PbGe2SiO8 (P2)

PbGe2SiO8 was derived from SnGe2SiO8 (P2; itself made from GeO2 by substitution) by replacing Sn by Pb.

How was it computed?
VASP relaxed the cell in PBE, with PBE PAW potentials (O, Si, Ge_d, Pb_d), a 520 eV cutoff, Gaussian smearing of 0.02 eV. That geometry also served for the hybrid HSE06@PBE (GPAW). A copy was also relaxed with the machine-learned potential SevenNet-l3i5.

Computing times, on virtual CPUs of a shared server
Method | k-points | One run
PBE (VASP) | 6×5×5 | not given
SCAN (VASP) | 6×5×5 | not given
HSE06@PBE (GPAW) | 3×3×3 | 3 min on 2 CPUs
SevenNet-l3i5 | n/a | 1.1 s on 1 CPU
One run is the wall time to compute the 12-atom cell from scratch, at fixed geometry with those k-points, plus any analysis of its bands, orbitals and charges, which differs between methods.

Spin-orbit coupling is left out of the properties listed below, though the crystal holds Pb.

Where are the atoms?
data_PbGe2SiO8
_symmetry_space_group_name_H-M 'P2'
_symmetry_Int_Tables_number 3
_cell_length_a 4.535
_cell_length_b 5.501
_cell_length_c 4.932
_cell_angle_alpha 90
_cell_angle_beta 93.63
_cell_angle_gamma 90
loop_
_atom_site_label
_atom_site_fract_x
_atom_site_fract_y
_atom_site_fract_z
O1 0.1865 0.1002 0.2062
O2 0.2475 0.3814 0.6332
O3 0.2399 0.8978 0.6764
O4 0.2644 0.6292 0.1767
Si1 0 0.1489 0.5
Ge1 0.5 0.6793 0.5
Ge2 0 0.8427 0
Pb1 0.5 0.312 0

What does the calculation predict?
Property | PBE | HSE06@PBE | SevenNet-l3i5
Band gap (eV) | 0.81 | 2.40 | n/a
Formation energy (eV/atom) | −1.570 | n/a | −1.558
Volume per atom (Å³) | 10.23 | n/a | 10.23
Bulk modulus (GPa) | 182 | n/a | 168
Harmonic-mean electron mass (m_e) | 0.169 | n/a | n/a
Shear modulus (GPa) | 79 | n/a | 65

In PBE the gap is nearly direct; the valence edge is mainly O p; the conduction edge is mainly O s, Ge s and Pb s.

What is known of its stability?
At 0 K, PBE finds no imaginary vibration at the zone centre.